Relaxed structures: MgCuP

One point defect at a time was put into MgCuP: Cu-on-Mg antisite; P vacancy. The perfect cell has 24 atoms. Its lattice was held, and the atoms relaxed.

MgCuP (F-43m), relaxed in SCAN+rVV10 (VASP):
{"group": "F-43m", "cell": {"a": 5.765}, "sites": [["Cu", "4b", 0, 0, 0.5], ["Mg", "4a", 0, 0, 0], ["P", "4d", 0.25, 0.25, 0.75]]}

A neutral Cu-on-Mg antisite in MgCuP (F-43m), 24-atom cell, spin-polarized, relaxed in r2SCAN (VASP):
{"group": "F-43m", "cell": {"a": 11.585}, "sites": [["Cu", "4a", 0, 0, 0], ["Cu", "4c", 0.25, 0.25, 0.25], ["Cu", "4d", 0.25, 0.25, 0.75], ["Cu", "24f", 0, 0, 0.2427], ["Mg", "4b", 0, 0, 0.5], ["Mg", "24g", 0.0021, 0.25, 0.25], ["P", "16e", 0.1211, 0.1211, 0.1211], ["P", "16e", 0.1252, 0.1252, 0.6252]]}

A neutral Cu-on-Mg antisite in MgCuP (F-43m), 24-atom cell, spin-polarized, relaxed in PBEsol (GPAW):
{"group": "F-43m", "cell": {"a": 11.553}, "sites": [["Cu", "4a", 0, 0, 0], ["Cu", "4c", 0.25, 0.25, 0.25], ["Cu", "4d", 0.25, 0.25, 0.75], ["Cu", "24f", 0, 0, 0.2443], ["Mg", "4b", 0, 0, 0.5], ["Mg", "24g", 0.003, 0.25, 0.25], ["P", "16e", 0.1201, 0.1201, 0.1201], ["P", "16e", 0.1253, 0.1253, 0.6253]]}

A neutral Cu-on-Mg antisite in MgCuP (F-43m), 24-atom cell, spin-polarized, relaxed in SCAN+rVV10 (VASP):
{"group": "F-43m", "cell": {"a": 11.529}, "sites": [["Cu", "4a", 0, 0, 0], ["Cu", "4c", 0.25, 0.25, 0.25], ["Cu", "4d", 0.25, 0.25, 0.75], ["Cu", "24f", 0, 0, 0.243], ["Mg", "4b", 0, 0, 0.5], ["Mg", "24g", 0.0025, 0.25, 0.25], ["P", "16e", 0.1206, 0.1206, 0.1206], ["P", "16e", 0.1253, 0.1253, 0.6253]]}

A neutral P vacancy in MgCuP (F-43m), 24-atom cell, relaxed in r2SCAN (VASP):
{"group": "F-43m", "cell": {"a": 11.585}, "sites": [["Cu", "16e", 0.1109, 0.1109, 0.8891], ["Cu", "16e", 0.1136, 0.1136, 0.3864], ["Mg", "16e", 0.129, 0.129, 0.129], ["Mg", "16e", 0.1467, 0.1467, 0.6467], ["P", "4c", 0.25, 0.25, 0.25], ["P", "24f", 0, 0, 0.2529]]}

A neutral P vacancy in MgCuP (F-43m), 24-atom cell, relaxed in PBEsol (GPAW):
{"group": "F-43m", "cell": {"a": 11.553}, "sites": [["Cu", "16e", 0.11, 0.11, 0.89], ["Cu", "16e", 0.1167, 0.1167, 0.3833], ["Mg", "16e", 0.1284, 0.1284, 0.1284], ["Mg", "16e", 0.1472, 0.1472, 0.6472], ["P", "4c", 0.25, 0.25, 0.25], ["P", "24f", 0, 0, 0.2542]]}

A neutral P vacancy in MgCuP (F-43m), 24-atom cell, relaxed in SCAN+rVV10 (VASP):
{"group": "F-43m", "cell": {"a": 11.529}, "sites": [["Cu", "16e", 0.1124, 0.1124, 0.8876], ["Cu", "16e", 0.1154, 0.1154, 0.3846], ["Mg", "16e", 0.1283, 0.1283, 0.1283], ["Mg", "16e", 0.1467, 0.1467, 0.6467], ["P", "4c", 0.25, 0.25, 0.25], ["P", "24f", 0, 0, 0.2534]]}
